Crystal record: In4PBi3 (Amm2)

The starting structure is that of InBi (P4/nmm), with 1/4 of the Bi replaced by P in one ordered arrangement.

How was it computed?
The geometry is from LDA (GPAW, 550 eV cutoff) under symmetry constraints. Values from the machine-learned potential MACE-MPA-0 follow a separate relaxation.

Computing times, on virtual CPUs of a shared server
Method | k-points | One run
LDA (GPAW) | 9×6×6 | 2.8 min on 4 CPUs
MACE-MPA-0 | n/a | under 1 s on 1 CPU
One run is the wall time to compute the 8-atom cell from scratch, at fixed geometry with those k-points, plus any analysis of its bands, orbitals and charges, which differs between methods.

A machine-learned potential finds that this structure, once disturbed, distorts and gains at least 5 meV per atom. Relaxed with LDA (Quantum ESPRESSO) in place of LDA (GPAW), this cell has proportions that differ by 2%, so its geometry is uncertain. The density of states is a broadened average over interpolated bands, and can be 20% or more from the value at the Fermi level itself. The formation energy's elemental references include orthorhombic P. The k-mesh alone can make changes of about 3% in the density of states, so its trend here is hardly resolved.

Where are the atoms?
The crystal is orthorhombic (Amm2). Its primitive cell in fractional coordinates:
a, b, c = 4.376, 7.005, 7.005 Å; α, β, γ = 101.76°, 90°, 90°
P 0 0.4338 0.4338
In 0.5 0.2596 0.2596
In 0 0.5317 0.0734
In 0.5 0.6598 0.6598
In 0 0.0734 0.5317
Bi 0.5 0.279 0.8374
Bi 0 0.9254 0.9254
Bi 0.5 0.8374 0.279

What is known of its stability?
At 0 K, MACE-MPA-0 finds almost no stiffness against one strain. In LDA it is unstable against its elements.

What does the calculation predict?
Property | Method and value
Formation energy (eV/atom) | LDA gives 0.042, MACE-MPA-0 gives 0.046
Volume per atom (Å³) | LDA gives 26.28, MACE-MPA-0 gives 28.97
Density of states at E_F (states/eV per atom) | LDA gives 0.44

It has no band gap in LDA.